Computed properties of ScCuPb (P-62m)

This crystal was built from ScCuGe (P-62m) by replacing Ge by Pb.

How was it computed?
Structure relaxed by r2SCAN in the program VASP. Relaxed separately: PBEsol (VASP), the machine-learned potential PET-OMAD-S and GAM (VASP).

Computing times, on virtual CPUs of a shared AMD EPYC server
Method | k-points | One run
r2SCAN (VASP) | 5×5×8 | not given
r2SCAN (GPAW) | 5×5×8 | 30 min on 8 CPUs
PBEsol (VASP) | 5×5×8 | not given
GAM (VASP) | 5×5×8 | not given
MS2 (VASP) | 5×5×8 | not given
HSE06 (VASP) | 6×6×8 | not given
PET-OMAD-S | n/a | under 1 s on 1 CPU
One run is the wall time to compute the 9-atom cell from scratch, at fixed geometry with those k-points, plus any analysis of its bands, orbitals and charges, which differs between methods. HSE06 (VASP) takes its exact exchange from every second k-point along each axis.

GAM is a nonseparable gradient functional of the Minnesota family, made for molecules, including those with transition metals. The density of states is a broadened average over interpolated bands, and can be 20% or more from the value at the Fermi level itself.

Where are the atoms?
The crystal is hexagonal (P-62m). Its primitive cell in extended XYZ format, in Å:
9
Lattice="6.8816 0 0 -3.4408 5.9597 0 0 0 4.3773" pbc="T T T"
Sc 3.097 0 0
Sc 1.892 3.277 0
Sc -1.549 2.682 0
Cu 5.27 0 2.189
Cu 0.806 1.396 2.189
Cu -2.635 4.564 2.189
Pb 0 0 0
Pb 0 3.973 2.189
Pb 3.441 1.987 2.189

What does the calculation predict?
Property | Method and value
Formation energy (eV/atom) | r2SCAN gives −0.330, PBEsol gives −0.288, PET-OMAD-S gives −0.285, GAM gives 0.012
Volume per atom (Å³) | r2SCAN gives 19.95, PBEsol gives 19.42, PET-OMAD-S gives 19.41, GAM gives 21.31
Bulk modulus (GPa) | PET-OMAD-S gives 83
Density of states at E_F (states/eV per atom) | r2SCAN gives 0.18, PBEsol gives 0.21, GAM gives 0.34

It has no band gap in r2SCAN, and the states at the Fermi level are mainly Sc d. It has none in HSE06 either.

What is known of its stability?
At 0 K, PET-OMAD-S finds a vibration that is very soft or unstable.